Monoclinic Pd2F5 from first principles

The starting structure is a calculated one from the Alexandria database (agm005532115).

PBEsol: plane-wave DFT (VASP), gave the structure
PET-OMat-S: machine-learned potential, relaxed for itself
r2SCAN: meta-GGA DFT (VASP), relaxed for itself

Computing times, on virtual CPUs of a shared Intel Xeon server
Method | k-points | One run
PBEsol (VASP) | 7×7×5 | not given
r2SCAN (VASP) | 7×7×5 | not given
HSE06 (VASP) | 4×4×3 | not given
PET-OMat-S | n/a | under 1 s on 1 CPU
PBEsol+DMFT (w2dynamics) | 8×6×8 | 13 min on 8 CPUs
One run is the wall time to compute the 14-atom cell from scratch, at fixed geometry with those k-points, plus any analysis of its bands, orbitals and charges, which differs between methods. DMFT's k-points and times are for primitive cells, which can have fewer atoms, and one run covers its bands and all the iterations of its loop.

The density of states is a broadened average over interpolated bands, and can be 20% or more from the value at the Fermi level itself.

Monoclinic, C2/c (No. 15), with a = 12.918 Å, b = 4.990 Å, c = 5.912 Å, β = 102.7°
F 4e (0, 0.413, 1/4), 8f (0.3934, 0.433, 0.016), 8f (0.2962, 0.078, 0.369)
Pd 8f (0.1443, 0.247, 0.295)

Formation energy (eV/atom): PBEsol gives −1.169
Volume per atom (Å³): PBEsol gives 13.28, PET-OMat-S gives 14.03, r2SCAN gives 13.45
Bulk modulus (GPa): PET-OMat-S gives 48
Density of states within 0.4 eV of E_F (states/eV per atom): PBEsol gives 0.51, r2SCAN gives 0.45

It has no band gap in PBEsol, and the states at the Fermi level are mainly Pd d and F p. Dynamical mean-field theory (PBEsol+DMFT in w2dynamics; U = 5.2 eV and J = 0.7 eV on Pd d; a static U of 12 eV on F p) describes the paramagnet at 600 K. Such results depend on U and J, and some true Mott insulators stay metals. The paramagnet is a metal whose quasiparticles are damped, so its mass enhancement is rough. It has a mass enhancement of 4.4 and unscreened d moments of up to 1.2 μB.

At 0 K, PET-OMat-S finds no imaginary vibration in a supercell of 28 atoms.